Relaxed structures: Hg2Zn3S2Te3

Shear strain was applied to Hg2Zn3S2Te3 between [1-100] and [11-20]. The strain is the decrease of the right angle between them, in hundredths of a radian. Indices refer to the conventional cell of the ordered crystal (R3m). Only the atoms relaxed in the strained cells.

Hg2Zn3S2Te3 (R3m), relaxed in HSE06 (our DFT code):
{"group": "R3m", "cell": {"a": 4.275, "c": 52.485}, "sites": [["Hg", "3a", 0, 0, 0.5051], ["Hg", "3a", 0, 0, 0.6934], ["S", "3a", 0, 0, 0.6452], ["S", "3a", 0, 0, 0.8544], ["Te", "3a", 0, 0, 0.0505], ["Te", "3a", 0, 0, 0.2499], ["Te", "3a", 0, 0, 0.4516], ["Zn", "3a", 0, 0, 0.1007], ["Zn", "3a", 0, 0, 0.3004], ["Zn", "3a", 0, 0, 0.8989]]}

Hg2Zn3S2Te3 (R3m), relaxed in B3LYP+SOC (our DFT code):
{"group": "R3m", "cell": {"a": 4.347, "c": 53.428}, "sites": [["Hg", "3a", 0, 0, 0.3068], ["Hg", "3a", 0, 0, 0.4945], ["S", "3a", 0, 0, 0.1454], ["S", "3a", 0, 0, 0.3548], ["Te", "3a", 0, 0, 0.5484], ["Te", "3a", 0, 0, 0.7502], ["Te", "3a", 0, 0, 0.9495], ["Zn", "3a", 0, 0, 0.1012], ["Zn", "3a", 0, 0, 0.7001], ["Zn", "3a", 0, 0, 0.899]]}

Hg2Zn3S2Te3 (R3m), relaxed in optB88-vdW (SIESTA):
{"group": "R3m", "cell": {"a": 4.275, "c": 52.39}, "sites": [["Hg", "3a", 0, 0, 0.506], ["Hg", "3a", 0, 0, 0.6929], ["S", "3a", 0, 0, 0.6445], ["S", "3a", 0, 0, 0.8543], ["Te", "3a", 0, 0, 0.0504], ["Te", "3a", 0, 0, 0.2499], ["Te", "3a", 0, 0, 0.4518], ["Zn", "3a", 0, 0, 0.1008], ["Zn", "3a", 0, 0, 0.3007], ["Zn", "3a", 0, 0, 0.8987]]}

Hg2Zn3S2Te3 (R3m), +1.5% shear strain between [1-100] and [11-20], relaxed in r2SCAN (our DFT code):
10
Lattice="-3.7048 -2.1574 0 3.6729 -2.1021 0 1.2456 2.139 17.4838" pbc="T T T"
S -1.246 -2.154 1.153
Zn 1.212 -2.144 1.745
Te 1.213 -2.129 4.379
Zn 0 0.005 5.299
S 0 0.001 7.612
Hg -1.246 -2.119 8.46
Te 2.459 0.012 11.281
Zn 1.214 -2.115 12.192
Te 1.215 -2.122 14.819
Hg 0.001 0.023 16.109

Hg2Zn3S2Te3 (R3m), +1.5% shear strain between [1-100] and [11-20], relaxed in PBEsol (our DFT code):
10
Lattice="-3.674 -2.1395 0 3.6423 -2.0846 0 1.2352 2.1212 17.3464" pbc="T T T"
S -1.236 -2.138 1.149
Zn 1.202 -2.123 1.722
Te 1.203 -2.111 4.343
Zn 0 0.006 5.26
S 0 0.001 7.562
Hg -1.235 -2.102 8.381
Te 2.439 0.015 11.187
Zn 1.204 -2.093 12.093
Te 1.204 -2.109 14.706
Hg 0.001 0.019 15.992

Hg2Zn3S2Te3 (R3m), +1.5% shear strain between [1-100] and [11-20], relaxed in HSE06 (our DFT code):
10
Lattice="-3.7187 -2.1655 0 3.6866 -2.1099 0 1.2502 2.147 17.4953" pbc="T T T"
S -1.25 -2.156 1.129
Zn 1.216 -2.148 1.73
Te 1.219 -2.134 4.377
Zn 0 0.007 5.307
S 0 -0.001 7.64
Hg -1.25 -2.132 8.481
Te 2.468 0.014 11.289
Zn 1.218 -2.12 12.211
Te 1.219 -2.133 14.846
Hg 0 0.014 16.093

Hg2Zn3S2Te3 (R3m), +1.5% shear strain between [1-100] and [11-20], relaxed in B3LYP+SOC (our DFT code):
10
Lattice="-3.7822 -2.2025 0 3.7496 -2.146 0 1.2716 2.1836 17.7763" pbc="T T T"
S -1.269 -2.183 1.142
Zn 1.237 -2.187 1.782
Te 1.24 -2.167 4.456
Zn 0.001 0.009 5.394
S 0.001 0.006 7.756
Hg -1.271 -2.165 8.604
Te 2.511 0.02 11.47
Zn 1.24 -2.152 12.394
Te 1.237 -2.18 15.086
Hg -0.003 -0.008 16.353

Hg2Zn3S2Te3 (R3m), +1.5% shear strain between [1-100] and [11-20], relaxed in optB88-vdW (SIESTA):
10
Lattice="-3.7181 -2.1651 0 3.686 -2.1096 0 1.25 2.1466 17.4639" pbc="T T T"
S -1.247 -2.17 1.161
Zn 1.22 -2.152 1.71
Te 1.221 -2.135 4.373
Zn 0.003 0.008 5.309
S 0.004 0.001 7.631
Hg -1.245 -2.125 8.417
Te 2.464 0.004 11.255
Zn 1.214 -2.128 12.184
Te 1.213 -2.125 14.822
Hg -0.006 0.033 16.09

Hg2Zn3S2Te3 (R3m), +3% shear strain between [1-100] and [11-20], relaxed in r2SCAN (our DFT code):
10
Lattice="-3.7208 -2.1851 0 3.6569 -2.0744 0 1.2616 2.1482 17.4838" pbc="T T T"
S -1.262 -2.178 1.153
Zn 1.19 -2.158 1.746
Te 1.197 -2.127 4.379
Zn -0.001 0.011 5.3
S 0 0.003 7.612
Hg -1.261 -2.107 8.458
Te 2.46 0.023 11.28
Zn 1.198 -2.1 12.191
Te 1.202 -2.115 14.819
Hg 0.005 0.043 16.11

Hg2Zn3S2Te3 (R3m), +3% shear strain between [1-100] and [11-20], relaxed in PBEsol (our DFT code):
10
Lattice="-3.6898 -2.1669 0 3.6265 -2.0572 0 1.2511 2.1303 17.3464" pbc="T T T"
S -1.252 -2.161 1.148
Zn 1.182 -2.132 1.723
Te 1.188 -2.108 4.343
Zn 0 0.013 5.261
S 0 0.001 7.562
Hg -1.251 -2.092 8.381
Te 2.44 0.028 11.187
Zn 1.188 -2.076 12.094
Te 1.19 -2.105 14.706
Hg 0.003 0.034 15.991

Hg2Zn3S2Te3 (R3m), +3% shear strain between [1-100] and [11-20], relaxed in HSE06 (our DFT code):
10
Lattice="-3.7347 -2.1933 0 3.6706 -2.0822 0 1.2663 2.1562 17.4953" pbc="T T T"
S -1.265 -2.174 1.127
Zn 1.195 -2.159 1.731
Te 1.203 -2.133 4.378
Zn 0.001 0.012 5.308
S 0.001 -0.003 7.64
Hg -1.265 -2.128 8.481
Te 2.468 0.03 11.288
Zn 1.202 -2.1 12.211
Te 1.204 -2.128 14.845
Hg 0.001 0.03 16.092

Hg2Zn3S2Te3 (R3m), +3% shear strain between [1-100] and [11-20], relaxed in B3LYP+SOC (our DFT code):
10
Lattice="-3.7985 -2.2307 0 3.7333 -2.1177 0 1.2879 2.1931 17.7763" pbc="T T T"
S -1.282 -2.197 1.139
Zn 1.211 -2.209 1.782
Te 1.224 -2.166 4.456
Zn 0.001 0.013 5.394
S 0.002 0.003 7.756
Hg -1.286 -2.163 8.608
Te 2.513 0.038 11.47
Zn 1.224 -2.132 12.396
Te 1.222 -2.17 15.085
Hg -0.004 0.012 16.35

Hg2Zn3S2Te3 (R3m), +3% shear strain between [1-100] and [11-20], relaxed in optB88-vdW (SIESTA):
10
Lattice="-3.7341 -2.1929 0 3.67 -2.0818 0 1.2661 2.1559 17.4639" pbc="T T T"
S -1.262 -2.215 1.16
Zn 1.201 -2.182 1.71
Te 1.206 -2.14 4.373
Zn 0.003 0.009 5.309
S 0.002 0.006 7.631
Hg -1.264 -2.107 8.416
Te 2.464 0.012 11.255
Zn 1.197 -2.116 12.185
Te 1.2 -2.097 14.822
Hg -0.003 0.081 16.092

Hg2Zn3S2Te3 (R3m), +4.5% shear strain between [1-100] and [11-20], relaxed in r2SCAN (our DFT code):
10
Lattice="-3.7368 -2.2128 0 3.641 -2.0468 0 1.2775 2.1574 17.4838" pbc="T T T"
S -1.279 -2.2 1.152
Zn 1.166 -2.172 1.748
Te 1.181 -2.124 4.38
Zn -0.001 0.018 5.301
S 0 0.006 7.613
Hg -1.276 -2.093 8.456
Te 2.46 0.034 11.28
Zn 1.181 -2.085 12.19
Te 1.19 -2.111 14.819
Hg 0.01 0.058 16.11

Hg2Zn3S2Te3 (R3m), +4.5% shear strain between [1-100] and [11-20], relaxed in B3LYP+SOC (our DFT code):
10
Lattice="-3.8148 -2.259 0 3.717 -2.0895 0 1.3042 2.2025 17.7763" pbc="T T T"
S -1.294 -2.207 1.135
Zn 1.174 -2.236 1.785
Te 1.207 -2.166 4.457
Zn 0.001 0.014 5.395
S 0.001 0 7.756
Hg -1.301 -2.164 8.612
Te 2.514 0.057 11.47
Zn 1.21 -2.109 12.397
Te 1.212 -2.158 15.084
Hg 0.004 0.034 16.346

Hg2Zn3S2Te3 (R3m), +4.5% shear strain between [1-100] and [11-20], relaxed in optB88-vdW (SIESTA):
10
Lattice="-3.7501 -2.2207 0 3.6539 -2.0541 0 1.2821 2.1651 17.4639" pbc="T T T"
S -1.281 -2.241 1.159
Zn 1.178 -2.186 1.711
Te 1.188 -2.14 4.373
Zn 0.002 0.014 5.309
S 0 0.004 7.631
Hg -1.282 -2.099 8.416
Te 2.467 0.014 11.255
Zn 1.184 -2.109 12.184
Te 1.188 -2.083 14.822
Hg 0.002 0.111 16.095
